Relaxed structures: VWMoPd

The W and V atoms of VWMoPd were arranged in different patterns on the sites that they share. All patterns used one cell of 16 atoms with 8 of these sites, and the atoms and the lattice relaxed.

VWMoPd (P4mm), P4mm order with 43% unlike pairs, relaxed in r2SCAN:
{"group": "P4mm", "cell": {"a": 3.126, "c": 12.207}, "sites": [["Mo", "1a", 0, 0, 0.1904], ["Mo", "1b", 0.5, 0.5, 0.813], ["Pd", "1a", 0, 0, 0.4241], ["Pd", "1b", 0.5, 0.5, 0.5627], ["V", "1a", 0, 0, 0.9344], ["V", "1b", 0.5, 0.5, 0.315], ["W", "1a", 0, 0, 0.6875], ["W", "1b", 0.5, 0.5, 0.0644]]}

VWMoPd (P4mm), P4mm order with 43% unlike pairs, relaxed in PBEsol:
{"group": "P4mm", "cell": {"a": 3.113, "c": 12.087}, "sites": [["Mo", "1a", 0, 0, 0.191], ["Mo", "1b", 0.5, 0.5, 0.8131], ["Pd", "1a", 0, 0, 0.4248], ["Pd", "1b", 0.5, 0.5, 0.5617], ["V", "1a", 0, 0, 0.9341], ["V", "1b", 0.5, 0.5, 0.3156], ["W", "1a", 0, 0, 0.6865], ["W", "1b", 0.5, 0.5, 0.0647]]}

VWMoPd (P4mm), P4mm order with 29% unlike pairs, relaxed in r2SCAN:
{"group": "P4mm", "cell": {"a": 3.125, "c": 12.221}, "sites": [["Mo", "1a", 0, 0, 0.1855], ["Mo", "1b", 0.5, 0.5, 0.8088], ["Pd", "1a", 0, 0, 0.4364], ["Pd", "1b", 0.5, 0.5, 0.5748], ["V", "1a", 0, 0, 0.6859], ["V", "1a", 0, 0, 0.9291], ["W", "1b", 0.5, 0.5, 0.0583], ["W", "1b", 0.5, 0.5, 0.3127]]}

VWMoPd (P4mm), P4mm order with 29% unlike pairs, relaxed in PBEsol:
{"group": "P4mm", "cell": {"a": 3.112, "c": 12.098}, "sites": [["Mo", "1a", 0, 0, 0.1856], ["Mo", "1b", 0.5, 0.5, 0.8083], ["Pd", "1a", 0, 0, 0.4375], ["Pd", "1b", 0.5, 0.5, 0.574], ["V", "1a", 0, 0, 0.6852], ["V", "1a", 0, 0, 0.9286], ["W", "1b", 0.5, 0.5, 0.0583], ["W", "1b", 0.5, 0.5, 0.314]]}

VWMoPd (P4/nmm), relaxed in r2SCAN:
{"group": "P4/nmm", "origin": 2, "cell": {"a": 3.133, "c": 12.197}, "sites": [["Mo", "2c", 0.25, 0.25, 0.6837], ["Pd", "2c", 0.25, 0.25, 0.9316], ["V", "2c", 0.25, 0.25, 0.4364], ["W", "2c", 0.25, 0.25, 0.1915]]}

VWMoPd (P4/nmm), relaxed in PBEsol:
{"group": "P4/nmm", "origin": 2, "cell": {"a": 3.118, "c": 12.089}, "sites": [["Mo", "2c", 0.25, 0.25, 0.6833], ["Pd", "2c", 0.25, 0.25, 0.9324], ["V", "2c", 0.25, 0.25, 0.4363], ["W", "2c", 0.25, 0.25, 0.1909]]}
